Relaxed structures: La2CdZnAs2O2

One point defect at a time was put into La2CdZnAs2O2: Zn vacancy; As-on-Zn antisite; La vacancy. The perfect cell has 32 atoms. Its lattice was held, and the atoms relaxed.

A neutral Zn vacancy in La2CdZnAs2O2 (P-4m2), 32-atom cell, relaxed in r2SCAN (doubtful: the result may have an error that comes from the set-up or the analysis):
{"group": "I-4m2", "cell": {"a": 8.328, "c": 18.426}, "sites": [["As", "8i", 0, 0.2531, 0.4158], ["As", "8i", 0, 0.2567, 0.9042], ["Cd", "8g", 0.2295, 0.2295, 0], ["La", "8i", 0, 0.2492, 0.1864], ["La", "8i", 0, 0.2521, 0.6857], ["O", "2c", 0, 0.5, 0.25], ["O", "2d", 0, 0.5, 0.75], ["O", "4e", 0, 0, 0.2514], ["O", "8h", 0.2493, 0.2507, 0.25], ["Zn", "2b", 0, 0, 0.5], ["Zn", "4f", 0, 0.5, 0.507]]}

A neutral Zn vacancy in La2CdZnAs2O2 (P-4m2), 32-atom cell, relaxed in PBEsol (doubtful: the result may have an error that comes from the set-up or the analysis):
{"group": "I-4m2", "cell": {"a": 8.249, "c": 18.048}, "sites": [["As", "8i", 0, 0.2529, 0.4135], ["As", "8i", 0, 0.2548, 0.9028], ["Cd", "8g", 0.231, 0.231, 0], ["La", "8i", 0, 0.2492, 0.1855], ["La", "8i", 0, 0.2521, 0.6846], ["O", "2c", 0, 0.5, 0.25], ["O", "2d", 0, 0.5, 0.75], ["O", "4e", 0, 0, 0.2515], ["O", "8h", 0.2495, 0.2505, 0.25], ["Zn", "2b", 0, 0, 0.5], ["Zn", "4f", 0, 0.5, 0.5069]]}

A neutral As-on-Zn antisite in La2CdZnAs2O2 (P-4m2), 32-atom cell, spin-polarized, relaxed in r2SCAN (doubtful: the result may have an error that comes from the set-up or the analysis):
{"group": "I-4m2", "cell": {"a": 8.328, "c": 18.426}, "sites": [["As", "2a", 0, 0, 0], ["As", "8i", 0, 0.2476, 0.4082], ["As", "8i", 0, 0.2743, 0.9082], ["Cd", "8g", 0.2487, 0.2487, 0.5], ["La", "8i", 0, 0.2484, 0.6871], ["La", "8i", 0, 0.2514, 0.1847], ["O", "2c", 0, 0.5, 0.25], ["O", "2d", 0, 0.5, 0.75], ["O", "4e", 0, 0, 0.2462], ["O", "8h", 0.2485, 0.2515, 0.25], ["Zn", "2b", 0, 0, 0.5], ["Zn", "4f", 0, 0.5, 0.0046]]}

A neutral As-on-Zn antisite in La2CdZnAs2O2 (P-4m2), 32-atom cell, spin-polarized, relaxed in PBEsol (doubtful: the result may have an error that comes from the set-up or the analysis):
{"group": "I-4m2", "cell": {"a": 8.249, "c": 18.048}, "sites": [["As", "2a", 0, 0, 0], ["As", "8i", 0, 0.2474, 0.4059], ["As", "8i", 0, 0.2724, 0.9064], ["Cd", "8g", 0.2483, 0.2483, 0.5], ["La", "8i", 0, 0.2483, 0.6861], ["La", "8i", 0, 0.2513, 0.1836], ["O", "2c", 0, 0.5, 0.25], ["O", "2d", 0, 0.5, 0.75], ["O", "4e", 0, 0, 0.2463], ["O", "8h", 0.2487, 0.2513, 0.25], ["Zn", "2b", 0, 0, 0.5], ["Zn", "4f", 0, 0.5, 0.005]]}

A neutral La vacancy in La2CdZnAs2O2 (P-4m2), 32-atom cell, relaxed in r2SCAN:
{"group": "Imm2", "cell": {"a": 8.328, "b": 8.328, "c": 18.426}, "sites": [["As", "2a", 0, 0, 0.4132], ["As", "2a", 0, 0, 0.9141], ["As", "2b", 0, 0.5, 0.4097], ["As", "2b", 0, 0.5, 0.9119], ["As", "8e", 0.2493, 0.2492, 0.5891], ["Cd", "4d", 0, 0.2529, 0.0022], ["Cd", "4d", 0, 0.2531, 0.4998], ["La", "2a", 0, 0, 0.1869], ["La", "2a", 0, 0, 0.687], ["La", "2b", 0, 0.5, 0.6849], ["La", "8e", 0.2451, 0.2549, 0.3073], ["O", "4c", 0.2235, 0, 0.7572], ["O", "4c", 0.2447, 0.5, 0.746], ["O", "4d", 0, 0.2236, 0.257], ["O", "4d", 0, 0.2554, 0.7462], ["Zn", "4c", 0.2492, 0, 0.5018], ["Zn", "4c", 0.2497, 0.5, 0.5009]]}

A neutral La vacancy in La2CdZnAs2O2 (P-4m2), 32-atom cell, relaxed in PBEsol:
{"group": "Imm2", "cell": {"a": 8.249, "b": 8.249, "c": 18.048}, "sites": [["As", "2a", 0, 0, 0.4077], ["As", "2a", 0, 0, 0.9092], ["As", "2b", 0, 0.5, 0.4107], ["As", "2b", 0, 0.5, 0.9113], ["As", "8e", 0.2494, 0.2479, 0.0915], ["Cd", "4d", 0, 0.247, 0.5004], ["Cd", "4d", 0, 0.2475, 0.0015], ["La", "2a", 0, 0, 0.6835], ["La", "2b", 0, 0.5, 0.1858], ["La", "2b", 0, 0.5, 0.6858], ["La", "8e", 0.2455, 0.2455, 0.3085], ["O", "4c", 0.2245, 0.5, 0.7569], ["O", "4c", 0.245, 0, 0.7462], ["O", "4d", 0, 0.2448, 0.7463], ["O", "4d", 0, 0.2752, 0.2567], ["Zn", "4c", 0.2493, 0, 0.5014], ["Zn", "4c", 0.2495, 0.5, 0.5015]]}
